Relaxed structures: Sr2Ni2SnSi3

A uniaxial stress strained Sr2Ni2SnSi3 along [100]. Positive strain is tensile. Indices refer to the conventional cell of the ordered crystal (Cm). The atoms and the rest of the lattice relaxed, so that the only stress is the imposed one.

Sr2Ni2SnSi3 (Cm), relaxed in r2SCAN:
{"group": "Cm", "cell": {"a": 8.831, "b": 8.337, "c": 8.858, "beta": 104.4}, "sites": [["Ni", "2a", 0.2821, 0.5, 0.6545], ["Ni", "2a", 0.3006, 0, 0.5998], ["Ni", "4b", 0.4611, 0.2337, 0.3621], ["Si", "2a", 0.0291, 0.5, 0.5024], ["Si", "2a", 0.3569, 0.5, 0.9257], ["Si", "4b", 0.2419, 0.2647, 0.5027], ["Si", "4b", 0.3979, 0.2634, 0.091], ["Sn", "2a", 0.3438, 0, 0.9083], ["Sn", "2a", 0.4934, 0.5, 0.4999], ["Sr", "2a", 0.1719, 0.5, 0.2057], ["Sr", "2a", 0.1846, 0, 0.2191], ["Sr", "4b", 0.0679, 0.2548, 0.7864]]}

Sr2Ni2SnSi3 (Cm), relaxed in HISS:
{"group": "Cm", "cell": {"a": 8.76, "b": 8.277, "c": 8.846, "beta": 104.32}, "sites": [["Ni", "2a", 0.2843, 0.5, 0.6594], ["Ni", "2a", 0.2989, 0, 0.5895], ["Ni", "4b", 0.4613, 0.2324, 0.3647], ["Si", "2a", 0.0355, 0.5, 0.5037], ["Si", "2a", 0.3588, 0.5, 0.9284], ["Si", "4b", 0.2424, 0.2686, 0.5038], ["Si", "4b", 0.3967, 0.2629, 0.0896], ["Sn", "2a", 0.3417, 0, 0.9073], ["Sn", "2a", 0.4903, 0.5, 0.5002], ["Sr", "2a", 0.1709, 0.5, 0.204], ["Sr", "2a", 0.1849, 0, 0.2211], ["Sr", "4b", 0.0669, 0.2553, 0.785]]}

Sr2Ni2SnSi3 (Cm), -1.5% uniaxial strain along [100], relaxed in r2SCAN:
{"group": "Cm", "cell": {"a": 8.699, "b": 8.351, "c": 8.893, "beta": 104.13}, "sites": [["Ni", "2a", 0.2817, 0.5, 0.6552], ["Ni", "2a", 0.2996, 0, 0.6025], ["Ni", "4b", 0.4613, 0.2343, 0.3611], ["Si", "2a", 0.0271, 0.5, 0.5018], ["Si", "2a", 0.3575, 0.5, 0.9257], ["Si", "4b", 0.2427, 0.2646, 0.5023], ["Si", "4b", 0.3981, 0.2634, 0.0906], ["Sn", "2a", 0.3439, 0, 0.9099], ["Sn", "2a", 0.4932, 0.5, 0.4998], ["Sr", "2a", 0.1721, 0.5, 0.2062], ["Sr", "2a", 0.185, 0, 0.2198], ["Sr", "4b", 0.068, 0.2547, 0.7855]]}

Sr2Ni2SnSi3 (Cm), -1.5% uniaxial strain along [100], relaxed in PBEsol:
{"group": "Cm", "cell": {"a": 8.578, "b": 8.316, "c": 8.818, "beta": 104.05}, "sites": [["Ni", "2a", 0.2809, 0.5, 0.654], ["Ni", "2a", 0.2993, 0, 0.6082], ["Ni", "4b", 0.4609, 0.2349, 0.3603], ["Si", "2a", 0.0227, 0.5, 0.5014], ["Si", "2a", 0.3583, 0.5, 0.9239], ["Si", "4b", 0.2439, 0.2621, 0.5009], ["Si", "4b", 0.3986, 0.2637, 0.0912], ["Sn", "2a", 0.3431, 0, 0.9106], ["Sn", "2a", 0.4949, 0.5, 0.5002], ["Sr", "2a", 0.1726, 0.5, 0.2077], ["Sr", "2a", 0.185, 0, 0.2198], ["Sr", "4b", 0.0682, 0.2554, 0.7848]]}

Sr2Ni2SnSi3 (Cm), -1.5% uniaxial strain along [100], relaxed in HSE06:
{"group": "Cm", "cell": {"a": 8.668, "b": 8.333, "c": 8.89, "beta": 104.09}, "sites": [["Ni", "2a", 0.2829, 0.5, 0.6582], ["Ni", "2a", 0.2983, 0, 0.5957], ["Ni", "4b", 0.4617, 0.2333, 0.3632], ["Si", "2a", 0.0308, 0.5, 0.5033], ["Si", "2a", 0.3586, 0.5, 0.9273], ["Si", "4b", 0.2433, 0.267, 0.5027], ["Si", "4b", 0.3974, 0.2633, 0.0898], ["Sn", "2a", 0.3422, 0, 0.9086], ["Sn", "2a", 0.4913, 0.5, 0.5003], ["Sr", "2a", 0.1714, 0.5, 0.2051], ["Sr", "2a", 0.185, 0, 0.2207], ["Sr", "4b", 0.0673, 0.2552, 0.7847]]}

Sr2Ni2SnSi3 (Cm), -1.5% uniaxial strain along [100], relaxed in HISS:
{"group": "Cm", "cell": {"a": 8.625, "b": 8.284, "c": 8.89, "beta": 103.99}, "sites": [["Ni", "2a", 0.2843, 0.5, 0.6609], ["Ni", "2a", 0.2982, 0, 0.591], ["Ni", "4b", 0.4611, 0.2326, 0.3638], ["Si", "2a", 0.0346, 0.5, 0.5035], ["Si", "2a", 0.3591, 0.5, 0.9285], ["Si", "4b", 0.2429, 0.269, 0.5034], ["Si", "4b", 0.3968, 0.2626, 0.0889], ["Sn", "2a", 0.3422, 0, 0.9093], ["Sn", "2a", 0.4899, 0.5, 0.5002], ["Sr", "2a", 0.1713, 0.5, 0.2046], ["Sr", "2a", 0.185, 0, 0.2222], ["Sr", "4b", 0.0668, 0.255, 0.7838]]}

Sr2Ni2SnSi3 (Cm), -0.75% uniaxial strain along [100], relaxed in r2SCAN:
{"group": "Cm", "cell": {"a": 8.765, "b": 8.344, "c": 8.875, "beta": 104.27}, "sites": [["Ni", "2a", 0.2819, 0.5, 0.6549], ["Ni", "2a", 0.3, 0, 0.6011], ["Ni", "4b", 0.4612, 0.234, 0.3616], ["Si", "2a", 0.0281, 0.5, 0.5021], ["Si", "2a", 0.3572, 0.5, 0.9257], ["Si", "4b", 0.2423, 0.2647, 0.5025], ["Si", "4b", 0.398, 0.2634, 0.0908], ["Sn", "2a", 0.3439, 0, 0.9091], ["Sn", "2a", 0.4933, 0.5, 0.4998], ["Sr", "2a", 0.172, 0.5, 0.2059], ["Sr", "2a", 0.1848, 0, 0.2195], ["Sr", "4b", 0.0679, 0.2547, 0.7859]]}

Sr2Ni2SnSi3 (Cm), -0.75% uniaxial strain along [100], relaxed in PBEsol:
{"group": "Cm", "cell": {"a": 8.643, "b": 8.31, "c": 8.797, "beta": 104.18}, "sites": [["Ni", "2a", 0.2814, 0.5, 0.6537], ["Ni", "2a", 0.2998, 0, 0.6061], ["Ni", "4b", 0.4605, 0.2345, 0.361], ["Si", "2a", 0.0241, 0.5, 0.5019], ["Si", "2a", 0.358, 0.5, 0.9241], ["Si", "4b", 0.2435, 0.2625, 0.5011], ["Si", "4b", 0.3985, 0.2636, 0.0915], ["Sn", "2a", 0.343, 0, 0.9095], ["Sn", "2a", 0.4951, 0.5, 0.5003], ["Sr", "2a", 0.1725, 0.5, 0.2073], ["Sr", "2a", 0.1848, 0, 0.2193], ["Sr", "4b", 0.0682, 0.2554, 0.7853]]}

Sr2Ni2SnSi3 (Cm), -0.75% uniaxial strain along [100], relaxed in HSE06:
{"group": "Cm", "cell": {"a": 8.734, "b": 8.329, "c": 8.87, "beta": 104.25}, "sites": [["Ni", "2a", 0.283, 0.5, 0.6575], ["Ni", "2a", 0.2985, 0, 0.5947], ["Ni", "4b", 0.4619, 0.2331, 0.3637], ["Si", "2a", 0.0313, 0.5, 0.5034], ["Si", "2a", 0.3585, 0.5, 0.9272], ["Si", "4b", 0.2431, 0.2669, 0.503], ["Si", "4b", 0.3973, 0.2634, 0.0901], ["Sn", "2a", 0.3419, 0, 0.9079], ["Sn", "2a", 0.4914, 0.5, 0.5004], ["Sr", "2a", 0.1713, 0.5, 0.2048], ["Sr", "2a", 0.1849, 0, 0.2203], ["Sr", "4b", 0.0673, 0.2554, 0.7852]]}

Sr2Ni2SnSi3 (Cm), -0.75% uniaxial strain along [100], relaxed in HISS:
{"group": "Cm", "cell": {"a": 8.691, "b": 8.28, "c": 8.867, "beta": 104.15}, "sites": [["Ni", "2a", 0.2843, 0.5, 0.6602], ["Ni", "2a", 0.2985, 0, 0.5902], ["Ni", "4b", 0.4612, 0.2325, 0.3643], ["Si", "2a", 0.0351, 0.5, 0.5036], ["Si", "2a", 0.359, 0.5, 0.9285], ["Si", "4b", 0.2427, 0.2689, 0.5036], ["Si", "4b", 0.3967, 0.2628, 0.0892], ["Sn", "2a", 0.342, 0, 0.9083], ["Sn", "2a", 0.4901, 0.5, 0.5002], ["Sr", "2a", 0.1711, 0.5, 0.2043], ["Sr", "2a", 0.185, 0, 0.2217], ["Sr", "4b", 0.0669, 0.2552, 0.7844]]}

Sr2Ni2SnSi3 (Cm), +0.75% uniaxial strain along [100], relaxed in r2SCAN:
{"group": "Cm", "cell": {"a": 8.897, "b": 8.33, "c": 8.841, "beta": 104.54}, "sites": [["Ni", "2a", 0.2823, 0.5, 0.6541], ["Ni", "2a", 0.3015, 0, 0.5985], ["Ni", "4b", 0.461, 0.2333, 0.3626], ["Si", "2a", 0.0301, 0.5, 0.5027], ["Si", "2a", 0.3567, 0.5, 0.9258], ["Si", "4b", 0.2414, 0.2647, 0.5029], ["Si", "4b", 0.3978, 0.2634, 0.0912], ["Sn", "2a", 0.3436, 0, 0.9075], ["Sn", "2a", 0.4936, 0.5, 0.4999], ["Sr", "2a", 0.1719, 0.5, 0.2055], ["Sr", "2a", 0.1844, 0, 0.2187], ["Sr", "4b", 0.0679, 0.2548, 0.7869]]}

Sr2Ni2SnSi3 (Cm), +0.75% uniaxial strain along [100], relaxed in PBEsol:
{"group": "Cm", "cell": {"a": 8.774, "b": 8.298, "c": 8.754, "beta": 104.41}, "sites": [["Ni", "2a", 0.2824, 0.5, 0.6533], ["Ni", "2a", 0.3015, 0, 0.6022], ["Ni", "4b", 0.4593, 0.2334, 0.3624], ["Si", "2a", 0.0273, 0.5, 0.503], ["Si", "2a", 0.3573, 0.5, 0.9244], ["Si", "4b", 0.2425, 0.2631, 0.5013], ["Si", "4b", 0.3982, 0.2634, 0.092], ["Sn", "2a", 0.3428, 0, 0.9074], ["Sn", "2a", 0.496, 0.5, 0.5006], ["Sr", "2a", 0.1724, 0.5, 0.2066], ["Sr", "2a", 0.1841, 0, 0.2182], ["Sr", "4b", 0.0682, 0.2554, 0.7865]]}

Sr2Ni2SnSi3 (Cm), +0.75% uniaxial strain along [100], relaxed in HSE06:
{"group": "Cm", "cell": {"a": 8.866, "b": 8.322, "c": 8.834, "beta": 104.57}, "sites": [["Ni", "2a", 0.2831, 0.5, 0.6562], ["Ni", "2a", 0.2993, 0, 0.5928], ["Ni", "4b", 0.4621, 0.2328, 0.3646], ["Si", "2a", 0.0324, 0.5, 0.5035], ["Si", "2a", 0.3581, 0.5, 0.9271], ["Si", "4b", 0.2426, 0.2667, 0.5035], ["Si", "4b", 0.3972, 0.2637, 0.0906], ["Sn", "2a", 0.3415, 0, 0.9063], ["Sn", "2a", 0.4916, 0.5, 0.5004], ["Sr", "2a", 0.171, 0.5, 0.2044], ["Sr", "2a", 0.1848, 0, 0.2194], ["Sr", "4b", 0.0673, 0.2556, 0.7863]]}

Sr2Ni2SnSi3 (Cm), +0.75% uniaxial strain along [100], relaxed in HISS:
{"group": "Cm", "cell": {"a": 8.823, "b": 8.274, "c": 8.827, "beta": 104.47}, "sites": [["Ni", "2a", 0.2844, 0.5, 0.6588], ["Ni", "2a", 0.2993, 0, 0.5887], ["Ni", "4b", 0.4614, 0.2322, 0.3652], ["Si", "2a", 0.0361, 0.5, 0.5037], ["Si", "2a", 0.3585, 0.5, 0.9284], ["Si", "4b", 0.2422, 0.2685, 0.5041], ["Si", "4b", 0.3966, 0.263, 0.0898], ["Sn", "2a", 0.3416, 0, 0.9065], ["Sn", "2a", 0.4903, 0.5, 0.5002], ["Sr", "2a", 0.1707, 0.5, 0.2037], ["Sr", "2a", 0.1848, 0, 0.2206], ["Sr", "4b", 0.0668, 0.2554, 0.7856]]}

Sr2Ni2SnSi3 (Cm), +1.5% uniaxial strain along [100], relaxed in r2SCAN:
{"group": "Cm", "cell": {"a": 8.964, "b": 8.322, "c": 8.824, "beta": 104.66}, "sites": [["Ni", "2a", 0.2826, 0.5, 0.6538], ["Ni", "2a", 0.3027, 0, 0.5972], ["Ni", "4b", 0.4607, 0.2329, 0.3631], ["Si", "2a", 0.0314, 0.5, 0.503], ["Si", "2a", 0.3564, 0.5, 0.9259], ["Si", "4b", 0.2407, 0.2646, 0.5031], ["Si", "4b", 0.3976, 0.2633, 0.0915], ["Sn", "2a", 0.3435, 0, 0.9066], ["Sn", "2a", 0.4939, 0.5, 0.4999], ["Sr", "2a", 0.1718, 0.5, 0.2053], ["Sr", "2a", 0.1841, 0, 0.2182], ["Sr", "4b", 0.0678, 0.2548, 0.7874]]}

Sr2Ni2SnSi3 (Cm), +1.5% uniaxial strain along [100], relaxed in PBEsol:
{"group": "Cm", "cell": {"a": 8.839, "b": 8.293, "c": 8.729, "beta": 104.5}, "sites": [["Ni", "2a", 0.2833, 0.5, 0.6532], ["Ni", "2a", 0.3033, 0, 0.5995], ["Ni", "4b", 0.4581, 0.2327, 0.3635], ["Si", "2a", 0.0298, 0.5, 0.5036], ["Si", "2a", 0.3568, 0.5, 0.9247], ["Si", "4b", 0.2417, 0.2635, 0.5013], ["Si", "4b", 0.3979, 0.263, 0.0923], ["Sn", "2a", 0.3426, 0, 0.9059], ["Sn", "2a", 0.4968, 0.5, 0.5008], ["Sr", "2a", 0.1722, 0.5, 0.2062], ["Sr", "2a", 0.1836, 0, 0.2173], ["Sr", "4b", 0.0682, 0.2553, 0.7872]]}

Sr2Ni2SnSi3 (Cm), +1.5% uniaxial strain along [100], relaxed in HSE06:
{"group": "Cm", "cell": {"a": 8.932, "b": 8.317, "c": 8.818, "beta": 104.71}, "sites": [["Ni", "2a", 0.2832, 0.5, 0.6557], ["Ni", "2a", 0.3, 0, 0.5918], ["Ni", "4b", 0.4621, 0.2326, 0.3651], ["Si", "2a", 0.0332, 0.5, 0.5036], ["Si", "2a", 0.3577, 0.5, 0.9271], ["Si", "4b", 0.2422, 0.2666, 0.5038], ["Si", "4b", 0.3971, 0.2637, 0.0908], ["Sn", "2a", 0.3414, 0, 0.9054], ["Sn", "2a", 0.4918, 0.5, 0.5004], ["Sr", "2a", 0.1708, 0.5, 0.2041], ["Sr", "2a", 0.1847, 0, 0.2189], ["Sr", "4b", 0.0672, 0.2556, 0.7868]]}

Sr2Ni2SnSi3 (Cm), +1.5% uniaxial strain along [100], relaxed in HISS:
{"group": "Cm", "cell": {"a": 8.888, "b": 8.271, "c": 8.809, "beta": 104.63}, "sites": [["Ni", "2a", 0.2844, 0.5, 0.6582], ["Ni", "2a", 0.3, 0, 0.5876], ["Ni", "4b", 0.4615, 0.232, 0.3658], ["Si", "2a", 0.0369, 0.5, 0.5036], ["Si", "2a", 0.3581, 0.5, 0.9284], ["Si", "4b", 0.2419, 0.2683, 0.5044], ["Si", "4b", 0.3966, 0.2632, 0.0901], ["Sn", "2a", 0.3414, 0, 0.9055], ["Sn", "2a", 0.4905, 0.5, 0.5003], ["Sr", "2a", 0.1705, 0.5, 0.2034], ["Sr", "2a", 0.1848, 0, 0.22], ["Sr", "4b", 0.0668, 0.2554, 0.7862]]}

Sr2Ni2SnSi3 (Cm), +1.5% uniaxial strain along [100], other dimensions held, relaxed in r2SCAN:
{"group": "Cm", "cell": {"a": 8.964, "b": 8.337, "c": 8.866, "beta": 104.61}, "sites": [["Ni", "2a", 0.2821, 0.5, 0.6538], ["Ni", "2a", 0.3017, 0, 0.5979], ["Ni", "4b", 0.4617, 0.2332, 0.3626], ["Si", "2a", 0.0305, 0.5, 0.5027], ["Si", "2a", 0.3563, 0.5, 0.9257], ["Si", "4b", 0.2409, 0.2646, 0.5033], ["Si", "4b", 0.3978, 0.2635, 0.0914], ["Sn", "2a", 0.3437, 0, 0.9073], ["Sn", "2a", 0.4932, 0.5, 0.4998], ["Sr", "2a", 0.1719, 0.5, 0.2056], ["Sr", "2a", 0.1845, 0, 0.2189], ["Sr", "4b", 0.0677, 0.2547, 0.7869]]}

Sr2Ni2SnSi3 (Cm), +1.5% uniaxial strain along [100], other dimensions held, relaxed in PBEsol:
{"group": "Cm", "cell": {"a": 8.839, "b": 8.304, "c": 8.784, "beta": 104.51}, "sites": [["Ni", "2a", 0.2823, 0.5, 0.6529], ["Ni", "2a", 0.3018, 0, 0.6015], ["Ni", "4b", 0.4595, 0.2333, 0.3625], ["Si", "2a", 0.0277, 0.5, 0.5031], ["Si", "2a", 0.3569, 0.5, 0.9242], ["Si", "4b", 0.2422, 0.2631, 0.5015], ["Si", "4b", 0.3981, 0.2634, 0.0922], ["Sn", "2a", 0.3431, 0, 0.9072], ["Sn", "2a", 0.4959, 0.5, 0.5006], ["Sr", "2a", 0.1724, 0.5, 0.2068], ["Sr", "2a", 0.1841, 0, 0.2183], ["Sr", "4b", 0.0681, 0.2554, 0.7865]]}

Sr2Ni2SnSi3 (Cm), +1.5% uniaxial strain along [100], other dimensions held, relaxed in HSE06:
{"group": "Cm", "cell": {"a": 8.932, "b": 8.323, "c": 8.861, "beta": 104.59}, "sites": [["Ni", "2a", 0.2828, 0.5, 0.6559], ["Ni", "2a", 0.2991, 0, 0.592], ["Ni", "4b", 0.4627, 0.2326, 0.3647], ["Si", "2a", 0.0329, 0.5, 0.5036], ["Si", "2a", 0.3576, 0.5, 0.9271], ["Si", "4b", 0.2424, 0.2667, 0.5039], ["Si", "4b", 0.3972, 0.2637, 0.0907], ["Sn", "2a", 0.3417, 0, 0.9061], ["Sn", "2a", 0.4912, 0.5, 0.5002], ["Sr", "2a", 0.171, 0.5, 0.2044], ["Sr", "2a", 0.1848, 0, 0.2196], ["Sr", "4b", 0.0672, 0.2555, 0.7863]]}

Sr2Ni2SnSi3 (Cm), +1.5% uniaxial strain along [100], other dimensions held, relaxed in HISS:
{"group": "Cm", "cell": {"a": 8.888, "b": 8.279, "c": 8.853, "beta": 104.51}, "sites": [["Ni", "2a", 0.284, 0.5, 0.6584], ["Ni", "2a", 0.299, 0, 0.5876], ["Ni", "4b", 0.4622, 0.2321, 0.3653], ["Si", "2a", 0.0367, 0.5, 0.5036], ["Si", "2a", 0.3581, 0.5, 0.9284], ["Si", "4b", 0.242, 0.2686, 0.5045], ["Si", "4b", 0.3967, 0.2631, 0.0899], ["Sn", "2a", 0.3417, 0, 0.9065], ["Sn", "2a", 0.4897, 0.5, 0.5001], ["Sr", "2a", 0.1707, 0.5, 0.2037], ["Sr", "2a", 0.1849, 0, 0.2209], ["Sr", "4b", 0.0667, 0.2553, 0.7856]]}
